Relaxed structures: TlMgSbBr6

Hydrostatic pressure was applied to TlMgSbBr6. The atoms and the lattice relaxed at each pressure.

TlMgSbBr6 (P312), relaxed in HSE06 (VASP):
{"group": "P312", "cell": {"a": 7.104, "c": 7.422}, "sites": [["Br", "6l", 0.0131, 0.375, 0.2884], ["Mg", "1d", "1/3", "2/3", 0.5], ["Sb", "1f", "2/3", "1/3", 0.5], ["Tl", "1a", 0, 0, 0]]}

TlMgSbBr6 (P312), relaxed in r2SCAN (VASP):
{"group": "P312", "cell": {"a": 7.098, "c": 7.242}, "sites": [["Br", "6l", 0.0144, 0.3755, 0.2819], ["Mg", "1d", "1/3", "2/3", 0.5], ["Sb", "1f", "2/3", "1/3", 0.5], ["Tl", "1a", 0, 0, 0]]}

TlMgSbBr6 (P312), at 0.5 GPa, relaxed in HSE06 (VASP):
{"group": "P312", "cell": {"a": 7.08, "c": 7.215}, "sites": [["Br", "6l", 0.0136, 0.3772, 0.2819], ["Mg", "1d", "1/3", "2/3", 0.5], ["Sb", "1f", "2/3", "1/3", 0.5], ["Tl", "1a", 0, 0, 0]]}

TlMgSbBr6 (P312), at 0.5 GPa, relaxed in PBEsol (VASP):
{"group": "P312", "cell": {"a": 7.027, "c": 6.922}, "sites": [["Br", "6l", 0.0148, 0.3785, 0.2712], ["Mg", "1d", "1/3", "2/3", 0.5], ["Sb", "1f", "2/3", "1/3", 0.5], ["Tl", "1a", 0, 0, 0]]}

TlMgSbBr6 (P312), at 0.5 GPa, relaxed in r2SCAN (VASP):
{"group": "P312", "cell": {"a": 7.081, "c": 7.049}, "sites": [["Br", "6l", 0.0147, 0.3782, 0.2755], ["Mg", "1d", "1/3", "2/3", 0.5], ["Sb", "1f", "2/3", "1/3", 0.5], ["Tl", "1a", 0, 0, 0]]}

TlMgSbBr6 (P312), at 1 GPa, relaxed in HSE06 (VASP):
{"group": "P312", "cell": {"a": 7.062, "c": 7.04}, "sites": [["Br", "6l", 0.0139, 0.3793, 0.2762], ["Mg", "1d", "1/3", "2/3", 0.5], ["Sb", "1f", "2/3", "1/3", 0.5], ["Tl", "1a", 0, 0, 0]]}

TlMgSbBr6 (P312), at 1 GPa, relaxed in PBEsol (VASP):
{"group": "P312", "cell": {"a": 7.011, "c": 6.775}, "sites": [["Br", "6l", 0.0151, 0.3809, 0.2658], ["Mg", "1d", "1/3", "2/3", 0.5], ["Sb", "1f", "2/3", "1/3", 0.5], ["Tl", "1a", 0, 0, 0]]}

TlMgSbBr6 (P312), at 1 GPa, relaxed in r2SCAN (VASP):
{"group": "P312", "cell": {"a": 7.065, "c": 6.901}, "sites": [["Br", "6l", 0.015, 0.3804, 0.2704], ["Mg", "1d", "1/3", "2/3", 0.5], ["Sb", "1f", "2/3", "1/3", 0.5], ["Tl", "1a", 0, 0, 0]]}

TlMgSbBr6 (P312), at 2 GPa, relaxed in HSE06 (VASP):
{"group": "P312", "cell": {"a": 7.026, "c": 6.788}, "sites": [["Br", "6l", 0.0145, 0.3824, 0.2676], ["Mg", "1d", "1/3", "2/3", 0.5], ["Sb", "1f", "2/3", "1/3", 0.5], ["Tl", "1a", 0, 0, 0]]}

TlMgSbBr6 (P312), at 2 GPa, relaxed in PBEsol (VASP):
{"group": "P312", "cell": {"a": 6.971, "c": 6.582}, "sites": [["Br", "6l", 0.0157, 0.3834, 0.2588], ["Mg", "1d", "1/3", "2/3", 0.5], ["Sb", "1f", "2/3", "1/3", 0.5], ["Tl", "1a", 0, 0, 0]]}

TlMgSbBr6 (P312), at 2 GPa, relaxed in r2SCAN (VASP):
{"group": "P312", "cell": {"a": 7.026, "c": 6.698}, "sites": [["Br", "6l", 0.0155, 0.3827, 0.2635], ["Mg", "1d", "1/3", "2/3", 0.5], ["Sb", "1f", "2/3", "1/3", 0.5], ["Tl", "1a", 0, 0, 0]]}
